Relaxed structures: Na3PS4

In Na3PS4 at 3 GPa, every P atom was replaced by As or Sb. Each began in the structure of Na3PS4, and the atoms and the lattice relaxed at 3 GPa within its symmetry.

Na3AsS4 (P-421c), at 3 GPa, relaxed in LDA (VASP):
{"group": "P-42_1c", "cell": {"a": 6.666, "c": 6.714}, "sites": [["As", "2b", 0, 0, 0.5], ["Na", "2a", 0, 0, 0], ["Na", "4d", 0, 0.5, 0.4623], ["S", "8e", 0.1773, 0.1999, 0.6864]]}

Na3SbS4 (P-421c), at 3 GPa, relaxed in LDA (VASP):
{"group": "P-42_1c", "cell": {"a": 6.778, "c": 6.821}, "sites": [["Na", "2a", 0, 0, 0], ["Na", "4d", 0, 0.5, 0.469], ["S", "8e", 0.1894, 0.2099, 0.6973], ["Sb", "2b", 0, 0, 0.5]]}
